Relaxed structures: ScGaN2

A uniaxial stress strained ScGaN2 along [100]. Positive strain is tensile. Indices refer to the conventional cell of the ordered crystal (P-4m2). On the cubic axes of the simpler crystal in which Ga and Sc aren't told apart, [100] is of the type <110>. The atoms and the rest of the lattice relaxed, so that the only stress is the imposed one.

ScGaN2 (P-4m2), +1.5% uniaxial strain along [100], relaxed in PBEsol (VASP):
{"group": "Pmm2", "cell": {"a": 3.314, "b": 3.359, "c": 4.627}, "sites": [["Ga", "1d", 0.5, 0.5, 0.5005], ["N", "1b", 0, 0.5, 0.2655], ["N", "1c", 0.5, 0, 0.7327], ["Sc", "1a", 0, 0, 0.0013]]}

ScGaN2 (P-4m2), +3% uniaxial strain along [100], relaxed in PBEsol (VASP):
{"group": "Pmm2", "cell": {"a": 3.318, "b": 3.409, "c": 4.575}, "sites": [["Ga", "1d", 0.5, 0.5, 0.5009], ["N", "1b", 0, 0.5, 0.2645], ["N", "1c", 0.5, 0, 0.7319], ["Sc", "1a", 0, 0, 0.0028]]}

ScGaN2 (P-4m2), +4.5% uniaxial strain along [100], relaxed in PBEsol (VASP):
{"group": "Pmm2", "cell": {"a": 3.323, "b": 3.459, "c": 4.519}, "sites": [["Ga", "1d", 0.5, 0.5, 0.5012], ["N", "1b", 0, 0.5, 0.2635], ["N", "1c", 0.5, 0, 0.731], ["Sc", "1a", 0, 0, 0.0043]]}

ScGaN2 (P-4m2), +4.5% uniaxial strain along [100], other dimensions held, relaxed in PBEsol (VASP):
{"group": "Pmm2", "cell": {"a": 3.31, "b": 3.459, "c": 4.676}, "sites": [["Ga", "1d", 0.5, 0.5, 0.5008], ["N", "1b", 0, 0.5, 0.2628], ["N", "1c", 0.5, 0, 0.7324], ["Sc", "1a", 0, 0, 0.0039]]}
